Relaxed structures: LaYSeS

In LaYSeS, one Y atom in 7 was replaced by Sc, In or Hf. All runs used one cell of 28 atoms, in which the atoms and the lattice relaxed.

LaYSeS (R3m), relaxed in r2SCAN+SOC:
{"group": "R3m", "cell": {"a": 4.081, "c": 20.546}, "sites": [["La", "3a", 0, 0, 0.0004], ["S", "3a", 0, 0, 0.7505], ["Se", "3a", 0, 0, 0.2367], ["Y", "3a", 0, 0, 0.4853]]}

LaYSeS (R3m), relaxed in HSE06:
{"group": "R3m", "cell": {"a": 4.062, "c": 20.489}, "sites": [["La", "3a", 0, 0, 0.9991], ["S", "3a", 0, 0, 0.2495], ["Se", "3a", 0, 0, 0.7633], ["Y", "3a", 0, 0, 0.5152]]}

LaYSeS (R3m), relaxed in HSE12s:
{"group": "R3m", "cell": {"a": 4.057, "c": 20.544}, "sites": [["La", "3a", 0, 0, 0.0006], ["S", "3a", 0, 0, 0.7508], ["Se", "3a", 0, 0, 0.2363], ["Y", "3a", 0, 0, 0.4852]]}

Sc substituting for Y in LaYSeS (R3m), 1 in 7, relaxed in r2SCAN:
{"group": "R3", "cell": {"a": 10.755, "c": 20.5}, "sites": [["La", "3a", 0, 0, 0.7137], ["La", "9b", 0.0457, 0.8075, 0.3809], ["La", "9b", 0.1399, 0.4283, 0.7134], ["S", "3a", 0, 0, 0.9635], ["S", "9b", 0.0487, 0.8102, 0.6302], ["S", "9b", 0.1475, 0.4357, 0.9624], ["Sc", "3a", 0, 0, 0.2328], ["Se", "3a", 0, 0, 0.4774], ["Se", "9b", 0.0446, 0.8146, 0.1458], ["Se", "9b", 0.1436, 0.4282, 0.4775], ["Y", "9b", 0.0492, 0.8095, 0.8954], ["Y", "9b", 0.1429, 0.4269, 0.2284]]}

Sc substituting for Y in LaYSeS (R3m), 1 in 7, relaxed in PBEsol:
{"group": "R3", "cell": {"a": 10.605, "c": 20.213}, "sites": [["La", "3a", 0, 0, 0.7144], ["La", "9b", 0.0454, 0.8073, 0.3817], ["La", "9b", 0.1395, 0.4279, 0.714], ["S", "3a", 0, 0, 0.9642], ["S", "9b", 0.0486, 0.8101, 0.6308], ["S", "9b", 0.1475, 0.4359, 0.9629], ["Sc", "3a", 0, 0, 0.2317], ["Se", "3a", 0, 0, 0.477], ["Se", "9b", 0.0443, 0.8152, 0.1454], ["Se", "9b", 0.1436, 0.4282, 0.4771], ["Y", "9b", 0.0491, 0.8096, 0.8946], ["Y", "9b", 0.1431, 0.427, 0.2277]]}

Sc substituting for Y in LaYSeS (R3m), 1 in 7, relaxed in r2SCAN+SOC:
{"group": "R3", "cell": {"a": 10.755, "c": 20.494}, "sites": [["La", "3a", 0, 0, 0.1434], ["La", "9b", 0.0451, 0.2384, 0.8104], ["La", "9b", 0.1408, 0.7124, 0.1429], ["S", "3a", 0, 0, 0.8936], ["S", "9b", 0.0451, 0.231, 0.5613], ["S", "9b", 0.1435, 0.7153, 0.8937], ["Sc", "3a", 0, 0, 0.6243], ["Se", "3a", 0, 0, 0.3798], ["Se", "9b", 0.0487, 0.2385, 0.0463], ["Se", "9b", 0.148, 0.7113, 0.378], ["Y", "9b", 0.0494, 0.2398, 0.2954], ["Y", "9b", 0.1429, 0.7158, 0.6284]]}

Sc substituting for Y in LaYSeS (R3m), 1 in 7, relaxed in HSE06:
{"group": "R3", "cell": {"a": 10.701, "c": 20.444}, "sites": [["La", "3a", 0, 0, 0.7132], ["La", "9b", 0.0458, 0.8076, 0.3804], ["La", "9b", 0.1397, 0.4282, 0.7129], ["S", "3a", 0, 0, 0.9635], ["S", "9b", 0.0487, 0.8102, 0.6301], ["S", "9b", 0.1476, 0.4359, 0.9623], ["Sc", "3a", 0, 0, 0.2336], ["Se", "3a", 0, 0, 0.4775], ["Se", "9b", 0.0444, 0.8152, 0.1459], ["Se", "9b", 0.1436, 0.4282, 0.4775], ["Y", "9b", 0.0492, 0.8096, 0.8958], ["Y", "9b", 0.1429, 0.4269, 0.2289]]}

In substituting for Y in LaYSeS (R3m), 1 in 7, relaxed in r2SCAN:
{"group": "R3", "cell": {"a": 10.94, "c": 20.417}, "sites": [["In", "3a", 0, 0, 0.6284], ["La", "3a", 0, 0, 0.1434], ["La", "9b", 0.0584, 0.2355, 0.8065], ["La", "9b", 0.1467, 0.7157, 0.1457], ["S", "3a", 0, 0, 0.8924], ["S", "9b", 0.0524, 0.2589, 0.5567], ["S", "9b", 0.1402, 0.7114, 0.8933], ["Se", "3a", 0, 0, 0.3816], ["Se", "9b", 0.0474, 0.2381, 0.0478], ["Se", "9b", 0.1379, 0.7228, 0.3804], ["Y", "9b", 0.0418, 0.2325, 0.2957], ["Y", "9b", 0.1442, 0.712, 0.6288]]}

In substituting for Y in LaYSeS (R3m), 1 in 7, relaxed in PBEsol:
{"group": "R3", "cell": {"a": 10.799, "c": 20.076}, "sites": [["In", "3a", 0, 0, 0.7699], ["La", "3a", 0, 0, 0.2858], ["La", "9b", 0.0586, 0.2365, 0.949], ["La", "9b", 0.1466, 0.7157, 0.288], ["S", "3a", 0, 0, 0.0347], ["S", "9b", 0.0525, 0.2584, 0.6996], ["S", "9b", 0.1398, 0.7112, 0.0358], ["Se", "3a", 0, 0, 0.5251], ["Se", "9b", 0.0479, 0.2384, 0.1913], ["Se", "9b", 0.1409, 0.7227, 0.5228], ["Y", "9b", 0.0413, 0.232, 0.4392], ["Y", "9b", 0.1446, 0.7121, 0.7727]]}

In substituting for Y in LaYSeS (R3m), 1 in 7, relaxed in r2SCAN+SOC:
{"group": "R3", "cell": {"a": 10.939, "c": 20.413}, "sites": [["In", "3a", 0, 0, 0.9431], ["La", "3a", 0, 0, 0.428], ["La", "9b", 0.049, 0.8132, 0.0925], ["La", "9b", 0.1561, 0.4311, 0.4316], ["S", "3a", 0, 0, 0.679], ["S", "9b", 0.0449, 0.8069, 0.3448], ["S", "9b", 0.1268, 0.4078, 0.6814], ["Se", "3a", 0, 0, 0.1897], ["Se", "9b", 0.0561, 0.8047, 0.8577], ["Se", "9b", 0.1427, 0.4286, 0.1903], ["Y", "9b", 0.0454, 0.8109, 0.6093], ["Y", "9b", 0.1427, 0.4342, 0.9423]]}

In substituting for Y in LaYSeS (R3m), 1 in 7, relaxed in HSE06:
{"group": "R3", "cell": {"a": 10.885, "c": 20.4}, "sites": [["In", "3a", 0, 0, 0.7729], ["La", "3a", 0, 0, 0.2866], ["La", "9b", 0.0586, 0.2348, 0.9499], ["La", "9b", 0.1469, 0.716, 0.2888], ["S", "3a", 0, 0, 0.0354], ["S", "9b", 0.0525, 0.258, 0.6995], ["S", "9b", 0.1402, 0.7114, 0.0361], ["Se", "3a", 0, 0, 0.5241], ["Se", "9b", 0.0469, 0.2381, 0.1905], ["Se", "9b", 0.1366, 0.7235, 0.5236], ["Y", "9b", 0.0418, 0.2327, 0.4379], ["Y", "9b", 0.1439, 0.7118, 0.7709]]}

Hf substituting for Y in LaYSeS (R3m), 1 in 7, relaxed in r2SCAN:
{"group": "R3", "cell": {"a": 10.758, "c": 20.402}, "sites": [["Hf", "3a", 0, 0, 0.619], ["La", "3a", 0, 0, 0.1435], ["La", "9b", 0.0433, 0.239, 0.8112], ["La", "9b", 0.1419, 0.7114, 0.1433], ["S", "3a", 0, 0, 0.894], ["S", "9b", 0.0445, 0.2306, 0.5614], ["S", "9b", 0.1433, 0.7152, 0.8939], ["Se", "3a", 0, 0, 0.3794], ["Se", "9b", 0.0495, 0.2389, 0.0467], ["Se", "9b", 0.1513, 0.7093, 0.377], ["Y", "9b", 0.0495, 0.2403, 0.2958], ["Y", "9b", 0.143, 0.7162, 0.6287]]}

Hf substituting for Y in LaYSeS (R3m), 1 in 7, relaxed in PBEsol:
{"group": "R3", "cell": {"a": 10.605, "c": 20.134}, "sites": [["Hf", "3a", 0, 0, 0.7639], ["La", "3a", 0, 0, 0.2857], ["La", "9b", 0.0435, 0.2395, 0.9536], ["La", "9b", 0.1413, 0.7112, 0.2852], ["S", "3a", 0, 0, 0.0362], ["S", "9b", 0.0443, 0.2303, 0.7036], ["S", "9b", 0.1433, 0.7152, 0.0362], ["Se", "3a", 0, 0, 0.5226], ["Se", "9b", 0.0495, 0.2389, 0.1899], ["Se", "9b", 0.1516, 0.7091, 0.5206], ["Y", "9b", 0.0498, 0.2405, 0.4393], ["Y", "9b", 0.1431, 0.7164, 0.7722]]}

Hf substituting for Y in LaYSeS (R3m), 1 in 7, relaxed in r2SCAN+SOC:
{"group": "R3", "cell": {"a": 10.755, "c": 20.406}, "sites": [["Hf", "3a", 0, 0, 0.2384], ["La", "3a", 0, 0, 0.7136], ["La", "9b", 0.0447, 0.8086, 0.3804], ["La", "9b", 0.1377, 0.4277, 0.7126], ["S", "3a", 0, 0, 0.9631], ["S", "9b", 0.0486, 0.81, 0.6299], ["S", "9b", 0.1472, 0.436, 0.9624], ["Se", "3a", 0, 0, 0.4777], ["Se", "9b", 0.0426, 0.818, 0.1468], ["Se", "9b", 0.144, 0.4277, 0.4771], ["Y", "9b", 0.0495, 0.8097, 0.8951], ["Y", "9b", 0.1425, 0.4263, 0.2281]]}

Hf substituting for Y in LaYSeS (R3m), 1 in 7, relaxed in HSE06:
{"group": "R3", "cell": {"a": 10.711, "c": 20.327}, "sites": [["Hf", "3a", 0, 0, 0.2386], ["La", "3a", 0, 0, 0.7132], ["La", "9b", 0.045, 0.809, 0.38], ["La", "9b", 0.1373, 0.4274, 0.7122], ["S", "3a", 0, 0, 0.9631], ["S", "9b", 0.0485, 0.81, 0.6299], ["S", "9b", 0.1469, 0.4355, 0.9626], ["Se", "3a", 0, 0, 0.4778], ["Se", "9b", 0.0425, 0.8184, 0.1468], ["Se", "9b", 0.1441, 0.4278, 0.4771], ["Y", "9b", 0.0495, 0.8095, 0.8954], ["Y", "9b", 0.1423, 0.4261, 0.2284]]}

Hf substituting for Y in LaYSeS (R3m), 1 in 7, relaxed in HSE12s:
{"group": "R3", "cell": {"a": 10.702, "c": 20.376}, "sites": [["Hf", "3a", 0, 0, 0.2382], ["La", "3a", 0, 0, 0.7135], ["La", "9b", 0.045, 0.8091, 0.3803], ["La", "9b", 0.1374, 0.4274, 0.7125], ["S", "3a", 0, 0, 0.9628], ["S", "9b", 0.0486, 0.81, 0.6296], ["S", "9b", 0.1469, 0.4355, 0.9623], ["Se", "3a", 0, 0, 0.4781], ["Se", "9b", 0.0425, 0.8184, 0.1471], ["Se", "9b", 0.1441, 0.4277, 0.4774], ["Y", "9b", 0.0496, 0.8095, 0.8951], ["Y", "9b", 0.1424, 0.4261, 0.2281]]}
